Trigonal CrTiSiN from first principles

The starting structure is that of HfZrCN (R3m), with C replaced by Si and Zr replaced by Ti and Hf replaced by Cr.

We optimised the atoms and lattice with plane-wave PBEsol in GPAW, keeping the symmetry. For comparison we relaxed it with the machine-learned potential MACE-MPA-0.

Computing times, on virtual CPUs of a shared server
Method | k-points | One run
PBEsol (GPAW) | 16×16×16 | 26 min on 8 CPUs
MACE-MPA-0 | n/a | under 1 s on 1 CPU
One run is the wall time to compute the 4-atom cell from scratch, at fixed geometry with those k-points, plus any analysis of its bands, orbitals and charges, which differs between methods.

The density of states is a broadened average over interpolated bands, and can be 20% or more from the value at the Fermi level itself. The Fermi velocity is from interpolated bands, which at times puts it 10 to 20% too low. The spins were started parallel, and another order may lie lower.

The crystal is trigonal, R3m (No. 160, hexagonal axes), with a = 2.901 Å, c = 18.696 Å. Its sites are N 3a (0, 0, 0.2552); Si 3a (0, 0, 0.7456); Ti 3a (0, 0, 0.5258); Cr 3a (0, 0, 0.9734).

At 0 K, MACE-MPA-0 finds no imaginary vibration in a supercell of 16 atoms.

Property | PBEsol | MACE-MPA-0
Formation energy (eV/atom) | n/a | −0.721
Spin moment per atom (μB) | 0.17 | n/a
Volume per atom (Å³) | 11.36 | 11.41
Bulk modulus (GPa) | n/a | 142
Density of states at E_F (states/eV per atom) | 0.93 | n/a
Mean Fermi velocity (10⁵ m/s) | 2.2 | n/a

It has no band gap in PBEsol, and the states at the Fermi level are mainly Cr d and Ti d.